Relaxed structures: TaWMo2

In TaWMo2, every W atom was replaced by Ti, V or Nb. Each began in the structure of TaWMo2, and the atoms and the lattice relaxed within its symmetry.

TaWMo2 (C2/m), relaxed in PBEsol (our DFT code):
{"group": "C2/m", "cell": {"a": 5.499, "b": 8.921, "c": 2.757, "beta": 109.74}, "sites": [["Mo", "4f", 0.25, 0.25, 0.5], ["Ta", "2a", 0, 0, 0], ["W", "2b", 0, 0.5, 0]]}

TaWMo2 (C2/m), relaxed in BEEF-vdW (VASP):
{"group": "C2/m", "cell": {"a": 5.564, "b": 9.024, "c": 2.791, "beta": 109.75}, "sites": [["Mo", "4f", 0.25, 0.25, 0.5], ["Ta", "2a", 0, 0, 0], ["W", "2b", 0, 0.5, 0]]}

TaWMo2 (C2/m), relaxed in AM05 (VASP):
{"group": "C2/m", "cell": {"a": 5.484, "b": 8.901, "c": 2.749, "beta": 109.73}, "sites": [["Mo", "4f", 0.25, 0.25, 0.5], ["Ta", "2a", 0, 0, 0], ["W", "2b", 0, 0.5, 0]]}

TaWMo2 (C2/m), relaxed in r2SCAN+D3(BJ)-ATM+SOC (our DFT code):
{"group": "C2/m", "cell": {"a": 5.519, "b": 8.951, "c": 2.769, "beta": 109.78}, "sites": [["Mo", "4f", 0.25, 0.25, 0.5], ["Ta", "2a", 0, 0, 0], ["W", "2b", 0, 0.5, 0]]}

TaWMo2 (C2/m), relaxed in HSE06 (our DFT code):
{"group": "C2/m", "cell": {"a": 5.523, "b": 8.926, "c": 2.77, "beta": 109.79}, "sites": [["Mo", "4f", 0.25, 0.25, 0.5], ["Ta", "2a", 0, 0, 0], ["W", "2b", 0, 0.5, 0]]}

TaWMo2 (C2/m), relaxed in optB88-vdW (CP2K):
{"group": "C2/m", "cell": {"a": 5.557, "b": 9.028, "c": 2.786, "beta": 109.72}, "sites": [["Mo", "4f", 0.25, 0.25, 0.5], ["Ta", "2a", 0, 0, 0], ["W", "2b", 0, 0.5, 0]]}

TaTiMo2 (C2/m), relaxed in r2SCAN (our DFT code):
{"group": "C2/m", "cell": {"a": 5.657, "b": 8.757, "c": 2.82, "beta": 111.09}, "sites": [["Mo", "4f", 0.25, 0.25, 0.5], ["Ta", "2a", 0, 0, 0], ["Ti", "2b", 0, 0.5, 0]]}

TaTiMo2 (C2/m), relaxed in PBEsol (our DFT code):
{"group": "C2/m", "cell": {"a": 5.586, "b": 8.724, "c": 2.8, "beta": 111.11}, "sites": [["Mo", "4f", 0.25, 0.25, 0.5], ["Ta", "2a", 0, 0, 0], ["Ti", "2b", 0, 0.5, 0]]}

TaTiMo2 (C2/m), relaxed in BEEF-vdW (VASP):
{"group": "C2/m", "cell": {"a": 5.661, "b": 8.838, "c": 2.834, "beta": 111.0}, "sites": [["Mo", "4f", 0.25, 0.25, 0.5], ["Ta", "2a", 0, 0, 0], ["Ti", "2b", 0, 0.5, 0]]}

TaTiMo2 (C2/m), relaxed in AM05 (VASP):
{"group": "C2/m", "cell": {"a": 5.575, "b": 8.725, "c": 2.793, "beta": 111.03}, "sites": [["Mo", "4f", 0.25, 0.25, 0.5], ["Ta", "2a", 0, 0, 0], ["Ti", "2b", 0, 0.5, 0]]}

TaTiMo2 (C2/m), relaxed in r2SCAN+D3(BJ)-ATM+SOC (our DFT code):
{"group": "C2/m", "cell": {"a": 5.631, "b": 8.741, "c": 2.813, "beta": 111.02}, "sites": [["Mo", "4f", 0.25, 0.25, 0.5], ["Ta", "2a", 0, 0, 0], ["Ti", "2b", 0, 0.5, 0]]}

TaTiMo2 (C2/m), relaxed in HSE06 (our DFT code):
{"group": "C2/m", "cell": {"a": 5.649, "b": 8.679, "c": 2.827, "beta": 111.07}, "sites": [["Mo", "4f", 0.25, 0.25, 0.5], ["Ta", "2a", 0, 0, 0], ["Ti", "2b", 0, 0.5, 0]]}

TaTiMo2 (C2/m), relaxed in optB88-vdW (CP2K):
{"group": "C2/m", "cell": {"a": 5.659, "b": 8.795, "c": 2.838, "beta": 111.22}, "sites": [["Mo", "4f", 0.25, 0.25, 0.5], ["Ta", "2a", 0, 0, 0], ["Ti", "2b", 0, 0.5, 0]]}

TaVMo2 (C2/m), relaxed in PBEsol (our DFT code):
{"group": "C2/m", "cell": {"a": 5.417, "b": 8.731, "c": 2.755, "beta": 110.26}, "sites": [["Mo", "4f", 0.25, 0.25, 0.5], ["Ta", "2a", 0, 0, 0], ["V", "2b", 0, 0.5, 0]]}

TaVMo2 (C2/m), relaxed in BEEF-vdW (VASP):
{"group": "C2/m", "cell": {"a": 5.484, "b": 8.834, "c": 2.796, "beta": 110.31}, "sites": [["Mo", "4f", 0.25, 0.25, 0.5], ["Ta", "2a", 0, 0, 0], ["V", "2b", 0, 0.5, 0]]}

TaVMo2 (C2/m), relaxed in AM05 (VASP):
{"group": "C2/m", "cell": {"a": 5.409, "b": 8.727, "c": 2.749, "beta": 110.22}, "sites": [["Mo", "4f", 0.25, 0.25, 0.5], ["Ta", "2a", 0, 0, 0], ["V", "2b", 0, 0.5, 0]]}

TaVMo2 (C2/m), relaxed in r2SCAN+D3(BJ)-ATM+SOC (our DFT code):
{"group": "C2/m", "cell": {"a": 5.434, "b": 8.735, "c": 2.784, "beta": 110.41}, "sites": [["Mo", "4f", 0.25, 0.25, 0.5], ["Ta", "2a", 0, 0, 0], ["V", "2b", 0, 0.5, 0]]}

TaVMo2 (C2/m), relaxed in HSE06 (our DFT code):
{"group": "C2/m", "cell": {"a": 5.371, "b": 8.664, "c": 2.844, "beta": 110.85}, "sites": [["Mo", "4f", 0.25, 0.25, 0.5], ["Ta", "2a", 0, 0, 0], ["V", "2b", 0, 0.5, 0]]}

TaVMo2 (C2/m), relaxed in optB88-vdW (CP2K):
{"group": "C2/m", "cell": {"a": 5.481, "b": 8.819, "c": 2.793, "beta": 110.33}, "sites": [["Mo", "4f", 0.25, 0.25, 0.5], ["Ta", "2a", 0, 0, 0], ["V", "2b", 0, 0.5, 0]]}

TaNbMo2 (C2/m), relaxed in r2SCAN (our DFT code):
{"group": "C2/m", "cell": {"a": 5.651, "b": 8.936, "c": 2.82, "beta": 110.47}, "sites": [["Mo", "4f", 0.25, 0.25, 0.5], ["Nb", "2b", 0, 0.5, 0], ["Ta", "2a", 0, 0, 0]]}

TaNbMo2 (C2/m), relaxed in BEEF-vdW (VASP):
{"group": "C2/m", "cell": {"a": 5.667, "b": 9.01, "c": 2.831, "beta": 110.29}, "sites": [["Mo", "4f", 0.25, 0.25, 0.5], ["Nb", "2b", 0, 0.5, 0], ["Ta", "2a", 0, 0, 0]]}

TaNbMo2 (C2/m), relaxed in AM05 (VASP):
{"group": "C2/m", "cell": {"a": 5.587, "b": 8.916, "c": 2.789, "beta": 110.16}, "sites": [["Mo", "4f", 0.25, 0.25, 0.5], ["Nb", "2b", 0, 0.5, 0], ["Ta", "2a", 0, 0, 0]]}

TaNbMo2 (C2/m), relaxed in r2SCAN+D3(BJ)-ATM+SOC (our DFT code):
{"group": "C2/m", "cell": {"a": 5.634, "b": 8.917, "c": 2.811, "beta": 110.42}, "sites": [["Mo", "4f", 0.25, 0.25, 0.5], ["Nb", "2b", 0, 0.5, 0], ["Ta", "2a", 0, 0, 0]]}

TaNbMo2 (C2/m), relaxed in HSE06 (our DFT code):
{"group": "C2/m", "cell": {"a": 5.69, "b": 8.859, "c": 2.799, "beta": 110.63}, "sites": [["Mo", "4f", 0.25, 0.25, 0.5], ["Nb", "2b", 0, 0.5, 0], ["Ta", "2a", 0, 0, 0]]}

TaNbMo2 (C2/m), relaxed in optB88-vdW (CP2K):
{"group": "C2/m", "cell": {"a": 5.664, "b": 9.023, "c": 2.825, "beta": 110.18}, "sites": [["Mo", "4f", 0.25, 0.25, 0.5], ["Nb", "2b", 0, 0.5, 0], ["Ta", "2a", 0, 0, 0]]}

TaTiMo2 (C2/m), held on the lattice of TaWMo2, relaxed in r2SCAN (our DFT code):
{"group": "C2/m", "cell": {"a": 5.53, "b": 8.971, "c": 2.775, "beta": 109.75}, "sites": [["Mo", "4f", 0.25, 0.25, 0.5], ["Ta", "2a", 0, 0, 0], ["Ti", "2b", 0, 0.5, 0]]}

TaTiMo2 (C2/m), held on the lattice of TaWMo2, relaxed in PBEsol (our DFT code):
{"group": "C2/m", "cell": {"a": 5.499, "b": 8.921, "c": 2.757, "beta": 109.74}, "sites": [["Mo", "4f", 0.25, 0.25, 0.5], ["Ta", "2a", 0, 0, 0], ["Ti", "2b", 0, 0.5, 0]]}

TaTiMo2 (C2/m), held on the lattice of TaWMo2, relaxed in BEEF-vdW (VASP):
{"group": "C2/m", "cell": {"a": 5.564, "b": 9.025, "c": 2.791, "beta": 109.75}, "sites": [["Mo", "4f", 0.25, 0.25, 0.5], ["Ta", "2a", 0, 0, 0], ["Ti", "2b", 0, 0.5, 0]]}

TaTiMo2 (C2/m), held on the lattice of TaWMo2, relaxed in AM05 (VASP):
{"group": "C2/m", "cell": {"a": 5.485, "b": 8.901, "c": 2.749, "beta": 109.73}, "sites": [["Mo", "4f", 0.25, 0.25, 0.5], ["Ta", "2a", 0, 0, 0], ["Ti", "2b", 0, 0.5, 0]]}

TaTiMo2 (C2/m), held on the lattice of TaWMo2, relaxed in r2SCAN+D3(BJ)-ATM+SOC (our DFT code):
{"group": "C2/m", "cell": {"a": 5.519, "b": 8.951, "c": 2.77, "beta": 109.78}, "sites": [["Mo", "4f", 0.25, 0.25, 0.5], ["Ta", "2a", 0, 0, 0], ["Ti", "2b", 0, 0.5, 0]]}

TaTiMo2 (C2/m), held on the lattice of TaWMo2, relaxed in HSE06 (our DFT code):
{"group": "C2/m", "cell": {"a": 5.523, "b": 8.927, "c": 2.77, "beta": 109.79}, "sites": [["Mo", "4f", 0.25, 0.25, 0.5], ["Ta", "2a", 0, 0, 0], ["Ti", "2b", 0, 0.5, 0]]}

TaTiMo2 (C2/m), held on the lattice of TaWMo2, relaxed in optB88-vdW (CP2K):
{"group": "C2/m", "cell": {"a": 5.557, "b": 9.027, "c": 2.786, "beta": 109.72}, "sites": [["Mo", "4f", 0.25, 0.25, 0.5], ["Ta", "2a", 0, 0, 0], ["Ti", "2b", 0, 0.5, 0]]}
